Computed properties of Fe5Pt4Pd (Pmmm)

Fe5Pt4Pd was modelled from Fe5Pt4Ni (Pmmm) by replacing Ni by Pd.

How was it computed?
The geometry is from PBEsol (Quantum ESPRESSO, 45 Ry cutoff) under symmetry constraints. Single-point runs followed with r2SCAN (VASP). Values from the machine-learned potential MACE-MPA-0 follow a separate relaxation.

Computing times, on virtual CPUs of a shared Intel Xeon server
Method | k-points | One run
PBEsol (Quantum ESPRESSO) | 13×9×3 | 4.9 min on 16 CPUs
r2SCAN (VASP) | 13×9×3 | not given
MS1 (VASP) | 13×9×3 | not given
MACE-MPA-0 | n/a | under 1 s on 1 CPU
PBEsol+DMFT (w2dynamics) | 14×10×4 | not given
One run is the wall time to compute the 10-atom cell from scratch, at fixed geometry with those k-points, plus any analysis of its bands, orbitals and charges, which differs between methods. DMFT's k-points and times are for primitive cells, which can have fewer atoms, and one run covers its bands and all the iterations of its loop.

The density of states is a broadened average over interpolated bands, and can be 20% or more from the value at the Fermi level itself. The spins were started parallel, and another order may lie lower.

Where are the atoms?
The crystal is orthorhombic (Pmmm). Its primitive cell in fractional coordinates:
a, b, c = 2.681, 3.713, 13.422 Å; α, β, γ = 90°, 90°, 90°
Fe 0 0 0
Fe 0 0 0.2003
Fe 0 0 0.7997
Fe 0 0 0.399
Fe 0 0 0.601
Pd 0.5 0.5 0.5
Pt 0.5 0.5 0.1001
Pt 0.5 0.5 0.8999
Pt 0.5 0.5 0.3007
Pt 0.5 0.5 0.6993

What does the calculation predict?
Property | Method and value
Formation energy (eV/atom) | PBEsol gives −0.189, MACE-MPA-0 gives −0.200
Spin moment per atom (μB) | PBEsol gives 1.62, r2SCAN gives 1.74
Volume per atom (Å³) | PBEsol gives 13.36, MACE-MPA-0 gives 14.08
Bulk modulus (GPa) | MACE-MPA-0 gives 198
Density of states at E_F (states/eV per atom) | PBEsol gives 0.64, r2SCAN gives 0.58

It has no band gap in PBEsol, and the states at the Fermi level are mainly Fe d. Dynamical mean-field theory (PBEsol+DMFT in w2dynamics; U = 6.6 eV and J = 0.82 eV on Fe d; U = 5.1 eV and J = 0.7 eV on Pd d) describes the paramagnet at 600 K. Such results depend on U and J. The paramagnet is a bad metal, in which d electrons of Fe scatter too strongly to form quasiparticles, so it has no mass enhancement. It has unscreened d moments of up to 2.7 μB.

What is known of its stability?
At 0 K, MACE-MPA-0 finds no imaginary vibration in a supercell of 80 atoms.